Computed properties of Pb5CdSn2Te8 (Cm)

This crystal was modelled from Pb5CdSn2Se8 (Cm; itself made from PbSe by substitution) by replacing Se by Te.

Structure relaxed by r2SCAN in the program VASP. Also run on that structure: the hybrid HSE06 (VASP). Relaxed separately: PBEsol (GPAW).

Computing times, on virtual CPUs of a shared Intel Xeon server
Method | k-points | One run
r2SCAN (VASP) | 6×4×6 | not given
PBEsol (GPAW) | 6×4×6 | 13 min on 8 CPUs
SCAN (VASP) | 6×4×6 | not given
HSE06 (VASP) | 4×2×4 | not given
One run is the wall time to compute the 16-atom cell from scratch, at fixed geometry with those k-points, plus any analysis of its bands, orbitals and charges, which differs between methods.

Spin-orbit coupling is left out of the properties listed below, though the crystal holds Pb and Te.

data_Pb5CdSn2Te8
_symmetry_space_group_name_H-M 'Cm'
_symmetry_Int_Tables_number 8
_cell_length_a 29.835
_cell_length_b 4.553
_cell_length_c 7.899
_cell_angle_alpha 90
_cell_angle_beta 95.23
_cell_angle_gamma 90
loop_
_atom_site_label
_atom_site_fract_x
_atom_site_fract_y
_atom_site_fract_z
Te1 0.0621 0 0.6828
Te2 0.5644 0 0.191
Te3 0.1908 0 0.0529
Te4 0.8104 0 0.922
Te5 0.435 0 0.8135
Te6 0.6947 0 0.5772
Te7 0.3138 0 0.4465
Te8 0.9329 0 0.305
Cd1 0.2509 0 0.7531
Sn1 0.3719 0 0.1253
Sn2 0.8729 0 0.6271
Pb1 0.9979 0 0.0005
Pb2 0.4978 0 0.4996
Pb3 0.1274 0 0.3775
Pb4 0.7512 0 0.2514
Pb5 0.626 0 0.8746

Cd has 6 Te at 3.08 to 3.20 Å; Sn has 6 Te at 3.11 to 3.26 Å.

At 0 K, the machine-learned potential PET-OMat-S finds it unstable against strain.

Band gap (eV): r2SCAN gives 0.61, HSE06 gives 0.84, PBEsol gives 0.40
Formation energy (eV/atom): r2SCAN gives −0.429, PBEsol gives −0.324
Volume per atom (Å³): r2SCAN gives 33.39, PBEsol gives 31.79
Harmonic-mean hole mass (m_e): r2SCAN gives 0.33, PBEsol gives 0.14

In r2SCAN the gap is indirect.